Cu2PdSn (F-43m)

This crystal was derived from Cu2NiSn (F-43m; itself made from Cu3Sn by substitution) by replacing Ni by Pd.

Method
GPAW relaxed the cell in PBEsol, with GPAW's PBE PAW data sets, plane waves to 650 eV, Gaussian smearing of 0.1 eV. A copy was also relaxed with the machine-learned potential PET-OMat-S and PBE (VASP).

Computing times, on virtual CPUs of a shared server
Method | k-points | One run
PBEsol (GPAW) | 10×10×10 | 84 s on 2 CPUs
PBE (VASP) | 10×10×10 | not given
r2SCAN (VASP) | 10×10×10 | not given
PET-OMat-S | n/a | under 1 s on 1 CPU
One run is the wall time to compute the 4-atom cell from scratch, at fixed geometry with those k-points, plus any analysis of its bands, orbitals and charges, which differs between methods.

A machine-learned potential finds that this structure, once disturbed, distorts and gains at least 38 meV per atom. The density of states is a broadened average over interpolated bands, and can be 20% or more from the value at the Fermi level itself. The Fermi velocity is from interpolated bands, which at times puts it 10 to 20% too low.

Structure
{"space_group": "F-43m (No. 216)", "abc_angstrom": [6.158, 6.158, 6.158], "angles": [90, 90, 90], "sites": [["Pd", "4d", 0.25, 0.25, 0.75], ["Cu", "4b", 0, 0, 0.5], ["Cu", "4c", 0.25, 0.25, 0.25], ["Sn", "4a", 0, 0, 0]]}

Stability
At 0 K, local-orbital PBE in the program SIESTA finds almost no stiffness against one strain.

Properties
Property | PBEsol | PET-OMat-S | PBE
Formation energy (eV/atom) | −0.196 | −0.171 | −0.169
Volume per atom (Å³) | 14.59 | 15.26 | 15.32
Density of states at E_F (states/eV per atom) | 0.31 | n/a | 0.32
Highest phonon at Γ (cm⁻¹) | n/a | 174 | n/a
Mean Fermi velocity (10⁵ m/s) | 10.6 | n/a | 10.2

It has no band gap in PBEsol.